Monoclinic Hg2Cu2S3Te from first principles

Hg2Cu2S3Te was built from Hg2Zn2S3Te (Cm; itself made from ZnS by substitution) by replacing Zn by Mg, then replacing Mg by Cu.

Method
We optimised the atoms and lattice with plane-wave r2SCAN in VASP, keeping the symmetry. For comparison we relaxed it with PBEsol (VASP) and the machine-learned potential PET-OMAD-S.

Computing times, on virtual CPUs of a shared Intel Xeon server
Method | k-points | One run
r2SCAN (VASP) | 10×10×5 | not given
PBEsol (VASP) | 10×10×5 | not given
SCAN (GPAW) | 10×10×5 | 9.7 min on 8 CPUs
HSE06 (VASP) | 5×5×3 | not given
PET-OMAD-S | n/a | under 1 s on 1 CPU
One run is the wall time to compute the 8-atom cell from scratch, at fixed geometry with those k-points, plus any analysis of its bands, orbitals and charges, which differs between methods.

The formation energy's elemental references include the S8 molecule. Optical values are for the mean permittivity over polarisations, from direct transitions, broadened by 0.1 eV or more, and lack excitons, local fields and phonons. They have a k-mesh of their own (14×14×8), which can leave them a few per cent off. Free electrons have Gaussian fillings of 0.2 eV here, and an assumed damping of 0.1 eV. In tests on transparent crystals, the index at 589 nm was typically 11% too high in PBEsol and 6% too high in r2SCAN. In tests on known metals, the reflectance of orange or red light was typically 5 points off, but up to 30 in coloured ones such as copper and gold. In tests on known crystals, the index and extinction at 193 nm were typically 0.1 off, and at times 0.6.

Properties
Formation energy (eV/atom): r2SCAN gives −0.171, PBEsol gives −0.129, PET-OMAD-S gives −0.125
Volume per atom (Å³): r2SCAN gives 23.10, PBEsol gives 22.52, PET-OMAD-S gives 22.46
Reflectance at 589 nm (%): r2SCAN gives 8.5, PBEsol gives 15.7
Refractive index at 589 nm: r2SCAN gives 1.69, PBEsol gives 2.11
Extinction coefficient at 193 nm: r2SCAN gives 1.48, PBEsol gives 1.66
Bulk modulus (GPa): PET-OMAD-S gives 64

It has no band gap in r2SCAN, and the states at the Fermi level are mainly Cu d and S p.

Stability
At 0 K, PET-OMAD-S finds no imaginary vibration in a supercell of 64 atoms.

Structure
The crystal is monoclinic, Cm (No. 8), with a = 13.628 Å, b = 3.960 Å, c = 6.945 Å, β = 99.5°. Its sites are S 2a (0.1747, 0, 0.066), 2a (0.6658, 0, 0.545), 2a (0.9488, 0, 0.319); Cu 2a (0.0092, 0, 0.037), 2a (0.4983, 0, 0.468); Te 2a (0.4482, 0, 0.813); Hg 2a (0.7626, 0, 0.257), 2a (0.2425, 0, 0.745).